Relaxed structures: KRbSe2O8F2

Biaxial strain was applied to KRbSe2O8F2 in the (010) plane. Positive strain is tensile. Indices refer to the conventional cell of the ordered crystal (P1). The atoms and the rest of the lattice relaxed, so that the only stress is the imposed one.

KRbSe2O8F2 (P1), relaxed in r2SCAN (VASP):
14
Lattice="1.6209 -5.277 0.0057 1.173 0.9227 5.6858 -7.6186 -0.0835 -0.0604" pbc="T T T"
O -1.607 -2.822 0.233
O -6.292 -0.777 0.778
F -2.078 -4.008 0.942
Se -5.201 -1.873 1.265
O -5.735 -3.306 1.811
K -1.274 -0.25 1.868
O -3.931 -1.274 2.086
O -0.791 -3.295 3.526
Rb -3.508 -4.158 3.681
O 0.796 -1.096 3.822
Se 0.379 -2.563 4.382
F -2.733 -0.477 4.695
O 1.531 -3.54 4.963
O -3.33 -1.627 5.365

KRbSe2O8F2 (P1), relaxed in HSE06 (VASP):
14
Lattice="1.6948 -5.375 0.0159 1.1096 0.8932 5.9456 -7.7219 -0.0095 0.0316" pbc="T T T"
O -1.595 -2.807 0.125
F -1.956 -3.931 0.924
O -6.453 -0.946 0.862
Se -5.278 -1.891 1.425
K -1.274 -0.178 1.845
O -5.687 -3.307 2.08
O -4.077 -1.125 2.186
O -0.757 -3.49 3.813
O 0.66 -1.174 3.902
Rb -3.581 -4.252 4.05
Se 0.352 -2.605 4.581
F -2.94 -0.59 5.099
O 1.577 -3.439 5.211
O -3.413 -1.705 5.849

KRbSe2O8F2 (P1), -1% biaxial strain in the (010) plane, relaxed in r2SCAN (VASP):
14
Lattice="1.6031 -5.2247 -0.0101 1.1538 0.9304 5.7376 -7.5404 -0.0837 -0.0523" pbc="T T T"
O -1.585 -2.775 0.214
O -6.237 -0.751 0.78
F -2.044 -3.955 0.94
Se -5.157 -1.852 1.275
O -5.703 -3.274 1.837
K -1.269 -0.255 1.883
O -3.883 -1.26 2.095
O -0.795 -3.256 3.563
Rb -3.475 -4.1 3.699
O 0.795 -1.062 3.84
Se 0.376 -2.522 4.417
F -2.72 -0.472 4.747
O 1.525 -3.498 5.006
O -3.312 -1.616 5.431

KRbSe2O8F2 (P1), -1% biaxial strain in the (010) plane, relaxed in PBEsol (Quantum ESPRESSO):
14
Lattice="1.6728 -5.2202 -0.0244 1.0725 0.9048 5.9107 -7.59 0.0014 0.0501" pbc="T T T"
O -1.582 -2.737 0.066
F -1.945 -3.886 0.888
O -6.393 -0.819 0.863
Se -5.22 -1.776 1.451
K -1.302 -0.194 1.839
O -5.631 -3.212 2.106
O -4.015 -1.01 2.241
O -0.72 -3.448 3.699
O 0.657 -1.081 3.824
Rb -3.494 -4.056 4.003
Se 0.374 -2.541 4.497
F -2.883 -0.47 5.072
O 1.608 -3.359 5.163
O -3.366 -1.607 5.843

KRbSe2O8F2 (P1), -1% biaxial strain in the (010) plane, relaxed in HSE06 (VASP):
14
Lattice="1.6773 -5.3139 -0.0034 1.0447 0.8884 6.0374 -7.6444 -0.0099 0.0966" pbc="T T T"
O -1.583 -2.774 0.063
F -1.926 -3.896 0.875
O -6.419 -0.924 0.943
Se -5.243 -1.859 1.52
K -1.294 -0.177 1.865
O -5.649 -3.269 2.19
O -4.048 -1.082 2.279
O -0.777 -3.48 3.852
O 0.616 -1.153 3.931
Rb -3.574 -4.195 4.179
Se 0.317 -2.58 4.622
O 1.542 -3.395 5.273
F -2.984 -0.577 5.277
O -3.435 -1.688 6.046

KRbSe2O8F2 (P1), -2% biaxial strain in the (010) plane, relaxed in r2SCAN (VASP):
14
Lattice="1.5864 -5.1719 -0.0253 1.1358 0.937 5.7948 -7.4636 -0.083 -0.0451" pbc="T T T"
O -1.563 -2.726 0.192
O -6.188 -0.73 0.776
F -2.01 -3.899 0.938
Se -5.114 -1.831 1.284
O -5.667 -3.241 1.866
K -1.262 -0.259 1.9
O -3.84 -1.238 2.102
O -0.792 -3.223 3.607
Rb -3.441 -4.038 3.721
O 0.792 -1.031 3.86
Se 0.376 -2.482 4.457
F -2.711 -0.469 4.802
O 1.523 -3.451 5.06
O -3.292 -1.607 5.506

KRbSe2O8F2 (P1), -2% biaxial strain in the (010) plane, relaxed in PBEsol (Quantum ESPRESSO):
14
Lattice="1.6559 -5.1674 -0.0445 1.0204 0.9066 5.988 -7.5136 0.0012 0.1" pbc="T T T"
O -1.57 -2.703 0.015
F -1.912 -3.843 0.858
O -6.359 -0.808 0.913
Se -5.184 -1.75 1.519
K -1.312 -0.196 1.851
O -5.59 -3.182 2.188
O -3.987 -0.971 2.308
O -0.734 -3.437 3.739
O 0.621 -1.059 3.846
Rb -3.481 -3.999 4.1
Se 0.347 -2.513 4.535
O 1.58 -3.314 5.222
F -2.908 -0.455 5.211
O -3.372 -1.588 5.999

KRbSe2O8F2 (P1), -2% biaxial strain in the (010) plane, relaxed in HSE06 (VASP):
14
Lattice="1.6602 -5.2601 -0.0158 1.0196 0.8886 6.0895 -7.5668 -0.0101 0.1097" pbc="T T T"
O -1.566 -2.736 0.039
F -1.898 -3.852 0.862
O -6.365 -0.898 0.961
Se -5.196 -1.837 1.543
K -1.296 -0.186 1.876
O -5.61 -3.241 2.22
O -3.998 -1.066 2.303
O -0.785 -3.448 3.88
O 0.607 -1.125 3.954
Rb -3.545 -4.136 4.215
Se 0.307 -2.547 4.652
O 1.527 -3.362 5.311
F -2.975 -0.565 5.345
O -3.417 -1.673 6.124

KRbSe2O8F2 (P1), -3% biaxial strain in the (010) plane, relaxed in r2SCAN (VASP):
14
Lattice="1.5706 -5.1193 -0.0367 1.1288 0.94 5.8627 -7.3889 -0.0818 -0.0436" pbc="T T T"
O -1.549 -2.669 0.17
O -6.14 -0.723 0.754
F -1.966 -3.835 0.945
Se -5.072 -1.815 1.289
O -5.628 -3.208 1.904
K -1.249 -0.263 1.905
O -3.803 -1.21 2.107
Rb -3.401 -3.981 3.745
O -0.77 -3.22 3.679
O 0.764 -0.992 3.877
Se 0.383 -2.439 4.51
F -2.693 -0.487 4.863
O 1.551 -3.368 5.133
O -3.254 -1.617 5.595

KRbSe2O8F2 (P1), -3% biaxial strain in the (010) plane, relaxed in PBEsol (Quantum ESPRESSO):
14
Lattice="1.6396 -5.1148 -0.0592 1.0065 0.9114 6.0403 -7.4385 0.0015 0.1075" pbc="T T T"
F -1.881 -3.792 0.853
O -6.291 -0.766 0.926
Se -5.134 -1.727 1.534
K -1.305 -0.213 1.862
O -5.56 -3.15 2.208
O -3.928 -0.967 2.328
O -0.74 -3.396 3.769
O 0.624 -1.029 3.87
Rb -3.45 -3.932 4.119
Se 0.343 -2.478 4.567
O 1.569 -3.284 5.26
F -2.895 -0.445 5.264
O -0.543 -1.75 6.035
O -3.349 -1.573 6.066

KRbSe2O8F2 (P1), -3% biaxial strain in the (010) plane, relaxed in HSE06 (VASP):
14
Lattice="1.6439 -5.2065 -0.0349 0.9869 0.8919 6.1532 -7.4913 -0.0096 0.139" pbc="T T T"
F -1.868 -3.806 0.844
O -6.312 -0.862 1
Se -5.154 -1.813 1.584
K -1.302 -0.2 1.886
O -5.583 -3.209 2.266
O -3.949 -1.056 2.348
O -0.791 -3.424 3.914
O 0.59 -1.098 3.977
Rb -3.521 -4.067 4.262
Se 0.294 -2.516 4.686
O 1.511 -3.323 5.358
F -2.979 -0.544 5.443
O -0.561 -1.806 6.158
O -3.412 -1.651 6.229

KRbSe2O8F2 (P1), -3% biaxial strain in the (010) plane, other dimensions held, relaxed in r2SCAN (VASP):
14
Lattice="1.5715 -5.1191 0.0052 1.139 0.8958 5.6844 -7.3899 -0.082 -0.0585" pbc="T T T"
O -1.454 -2.738 0.286
O -6.064 -0.591 0.842
F -2.066 -3.883 0.948
Se -5.053 -1.786 1.255
O -5.688 -3.209 1.708
K -1.245 -0.31 1.934
O -3.749 -1.32 2.102
O -0.889 -2.936 3.456
Rb -3.44 -3.973 3.665
O 1.101 -1.155 3.946
Se 0.376 -2.533 4.39
F -2.619 -0.393 4.684
O 1.295 -3.775 4.874
O -3.261 -1.534 5.326

KRbSe2O8F2 (P1), -3% biaxial strain in the (010) plane, other dimensions held, relaxed in PBEsol (Quantum ESPRESSO):
14
Lattice="1.6395 -5.1147 -0.0061 1.0787 0.874 5.8484 -7.4383 0.0014 0.0151" pbc="T T T"
O -1.557 -2.655 0.112
O -6.252 -0.752 0.812
F -1.923 -3.807 0.927
Se -5.113 -1.749 1.395
K -1.278 -0.243 1.839
O -5.563 -3.17 2.051
O -3.888 -1.03 2.198
O -0.704 -3.38 3.669
O 0.682 -1.032 3.806
Rb -3.399 -3.954 3.893
Se 0.395 -2.489 4.476
F -2.78 -0.477 4.959
O 1.616 -3.321 5.145
O -3.276 -1.616 5.72
